Relaxed structures: InGa4AsSb4

One point defect at a time was put into InGa4AsSb4: As-on-Sb antisite (site 4 of 4); Ga interstitial. The perfect cell has 30 atoms. Its lattice was held, and the atoms relaxed.

A neutral As-on-Sb antisite (site 4 of 4) in InGa4AsSb4 (R3m), 30-atom cell, relaxed in r2SCAN:
30
Lattice="-6.4996 -3.7526 0 6.4996 -3.7526 0 2.1665 1.2509 17.7496" pbc="T T T"
As 0 -5.003 0.744
Sb -2.166 -1.252 0.773
Sb 2.166 -1.25 0.773
In 0 -5.004 3.428
In -2.166 -1.251 3.59
In 2.166 -1.25 3.59
Sb 2.135 -6.235 4.687
Sb 0.001 -2.538 4.687
Sb 4.363 -2.484 4.687
Ga 2.152 -6.245 7.353
Ga 0.001 -2.52 7.353
Ga 4.347 -2.494 7.353
As -2.174 -3.748 8.067
As 2.174 -3.748 8.078
As 0 -0.008 8.067
Ga -2.17 -3.751 10.537
Ga 0 -0.004 10.537
Ga 2.17 -3.751 10.553
Sb -0.005 -5.007 11.437
Sb -2.161 -1.254 11.447
Sb 2.167 -1.244 11.447
Ga -0.006 -5.007 14.101
Ga -2.161 -1.254 14.108
Ga 2.167 -1.244 14.108
Sb 2.166 -6.238 15.007
Sb 0.014 -2.511 15.007
Sb 4.32 -2.509 15.008
Ga 2.166 -6.136 17.676
Ga 0.102 -2.561 17.676
Ga 4.232 -2.56 17.676

A neutral As-on-Sb antisite (site 4 of 4) in InGa4AsSb4 (R3m), 30-atom cell, relaxed in PBEsol:
30
Lattice="-6.4746 -3.7381 0 6.4746 -3.7381 0 2.1582 1.246 17.6797" pbc="T T T"
As 0 -4.984 0.74
Sb -2.158 -1.247 0.769
Sb 2.158 -1.245 0.769
In 0 -4.984 3.406
In -2.157 -1.247 3.571
In 2.158 -1.245 3.571
Sb 2.125 -6.21 4.669
Sb 0.001 -2.531 4.669
Sb 4.348 -2.474 4.669
Ga 2.143 -6.22 7.328
Ga 0.001 -2.51 7.328
Ga 4.329 -2.485 7.327
As -2.166 -3.734 8.029
As 2.166 -3.734 8.041
As 0 -0.009 8.029
Ga -2.162 -3.736 10.495
Ga 2.162 -3.736 10.512
Ga 0 -0.005 10.495
Sb -0.006 -4.987 11.391
Sb -2.152 -1.249 11.404
Sb 2.158 -1.239 11.404
Ga -0.006 -4.988 14.046
Ga -2.152 -1.249 14.055
Ga 2.158 -1.239 14.055
Sb 2.157 -6.214 14.951
Sb 0.014 -2.501 14.951
Sb 4.304 -2.499 14.952
Ga 2.157 -6.114 17.61
Ga 0.1 -2.551 17.61
Ga 4.217 -2.55 17.611

A neutral Ga interstitial in InGa4AsSb4 (R3m), 30-atom cell, relaxed in r2SCAN:
31
Lattice="-6.4996 -3.7526 0 6.4996 -3.7526 0 2.1665 1.2509 17.7496" pbc="T T T"
Sb 0.07 -4.999 0.753
Sb -2.136 -1.314 0.755
Sb 2.275 -1.314 0.753
Ga 0.071 -0.04 2.685
In 0.07 -4.853 3.641
In -2.26 -1.386 3.642
In 2.402 -1.386 3.641
Sb -4.369 -2.603 4.846
Sb 4.509 -2.602 4.846
Sb 0.071 -2.42 4.846
Ga -4.27 -2.546 7.541
Ga 0.07 -2.534 7.541
Ga 4.41 -2.546 7.541
As -2.096 -3.793 8.104
As 2.237 -3.793 8.104
As 0.07 -0.04 8.142
Ga -2.097 -3.793 10.558
Ga 2.236 -3.793 10.558
Ga 0.069 -0.041 10.585
Sb 0.07 -5.041 11.437
Sb -2.101 -1.294 11.437
Sb 2.239 -1.293 11.437
Ga 0.069 -5.04 14.069
Ga -2.099 -1.292 14.069
Ga 2.239 -1.294 14.069
Sb -4.266 -2.543 14.939
Sb 0.069 -2.54 14.94
Sb 4.404 -2.543 14.94
Ga -4.264 -2.543 17.582
Ga 0.069 -2.541 17.569
Ga 4.403 -2.543 17.569

A neutral Ga interstitial in InGa4AsSb4 (R3m), 30-atom cell, relaxed in PBEsol:
31
Lattice="-6.4746 -3.7381 0 6.4746 -3.7381 0 2.1582 1.246 17.6797" pbc="T T T"
Sb 0.069 -4.986 0.756
Sb -2.123 -1.306 0.76
Sb 2.261 -1.306 0.756
Ga 0.071 -0.04 2.693
In 0.071 -4.798 3.619
In -2.283 -1.398 3.622
In 2.424 -1.398 3.619
Sb -4.385 -2.612 4.829
Sb 4.526 -2.611 4.828
Sb 0.071 -2.371 4.828
Ga -4.255 -2.537 7.512
Ga 0.07 -2.523 7.512
Ga 4.394 -2.537 7.512
As -2.089 -3.778 8.059
As 2.228 -3.778 8.059
As 0.069 -0.04 8.107
Ga -2.088 -3.778 10.512
Ga 2.228 -3.778 10.512
Ga 0.069 -0.041 10.548
Sb 0.07 -5.019 11.39
Sb -2.094 -1.289 11.39
Sb 2.232 -1.288 11.39
Ga 0.068 -5.019 14.015
Ga -2.091 -1.287 14.015
Ga 2.231 -1.29 14.015
Sb -4.25 -2.534 14.879
Sb 0.069 -2.529 14.884
Sb 4.388 -2.534 14.884
Ga -4.249 -2.534 17.515
Ga 0.069 -2.531 17.505
Ga 4.387 -2.533 17.505
